Relaxed structures: MgCr2O4

One point defect at a time was put into MgCr2O4: Mg vacancy; Mg-on-Cr antisite. The perfect cell has 28 atoms. Its lattice was held, and the atoms relaxed.

A neutral Mg vacancy in MgCr2O4 (Fd-3m), 28-atom cell, spin-polarized, not the ground state, relaxed in r2SCAN (VASP):
27
Lattice="4.8258 -2.9552 -1.7062 0 2.9552 -5.1185 4.8258 5.9103 3.4123" pbc="T T T"
O 2.911 1.232 -4.136
Cr 4.208 0.008 -3.411
O 0.662 2.958 -3.25
O 5.481 1.331 -2.647
Cr 1.822 1.47 -2.567
Cr 1.806 4.438 -2.577
O 5.477 4.56 -2.642
O 2.911 -0.008 -1.988
O 2.968 5.917 -1.853
O 2.837 2.95 -1.712
Mg 4.796 2.92 -1.729
Cr 6.641 5.923 -1.711
O 0.662 1.622 -0.937
O 7.779 4.552 -0.788
Mg 0.025 0.032 0.016
O 5.723 0.005 0.001
Cr 1.806 2.944 0.01
Mg 3.617 5.909 -0.003
O 5.578 5.9 -0.009
O 5.477 2.949 0.148
Cr 6.619 1.47 0.847
O 2.968 4.31 0.931
Cr 6.641 4.438 0.861
O 2.922 1.72 0.992
Cr 4.218 2.94 1.695
O 7.68 2.959 1.705
O 5.485 4.303 2.481

A neutral Mg vacancy in MgCr2O4 (Fd-3m), 28-atom cell, spin-polarized, not the ground state, relaxed in PBEsol (VASP):
27
Lattice="4.8091 -2.945 -1.7003 0 2.945 -5.1008 4.8091 5.8899 3.4005" pbc="T T T"
O 2.896 1.219 -4.122
Cr 4.192 0.009 -3.398
O 0.663 2.949 -3.232
O 5.462 1.319 -2.641
Cr 1.817 1.463 -2.558
Cr 1.8 4.424 -2.571
O 5.459 4.55 -2.64
O 2.895 -0.013 -1.988
O 2.956 5.902 -1.858
O 2.82 2.937 -1.707
Mg 4.777 2.908 -1.724
Cr 6.619 5.904 -1.704
O 0.663 1.623 -0.933
O 7.745 4.543 -0.78
Mg 0.027 0.034 0.018
O 5.71 0.011 0.003
Cr 1.8 2.933 0.011
Mg 3.604 5.889 -0.004
O 5.569 5.876 -0.01
O 5.459 2.936 0.156
Cr 6.594 1.464 0.842
O 2.956 4.289 0.934
Cr 6.619 4.423 0.861
O 2.916 1.723 0.991
Cr 4.203 2.928 1.688
O 7.645 2.951 1.702
O 5.472 4.282 2.47

A neutral Mg-on-Cr antisite in MgCr2O4 (Fd-3m), 28-atom cell, spin-polarized, not the ground state, relaxed in PBEsol (VASP):
{"group": "P2/m", "cell": {"a": 5.89, "b": 5.89, "c": 8.33, "beta": 90.0}, "sites": [["Cr", "1a", 0, 0, 0], ["Cr", "1f", 0, 0.5, 0.5], ["Cr", "1h", 0.5, 0.5, 0.5], ["Cr", "4o", 0.2507, 0.249, 0.7514], ["Mg", "1d", 0.5, 0, 0], ["Mg", "2m", 0.2528, 0, 0.3772], ["Mg", "2n", 0.2446, 0.5, 0.1224], ["O", "2m", 0.0216, 0, 0.7612], ["O", "2m", 0.4686, 0, 0.7512], ["O", "2n", 0.0253, 0.5, 0.7365], ["O", "2n", 0.4774, 0.5, 0.7391], ["O", "4o", 0.2383, 0.2306, 0.9842], ["O", "4o", 0.2495, 0.2755, 0.5125]]}
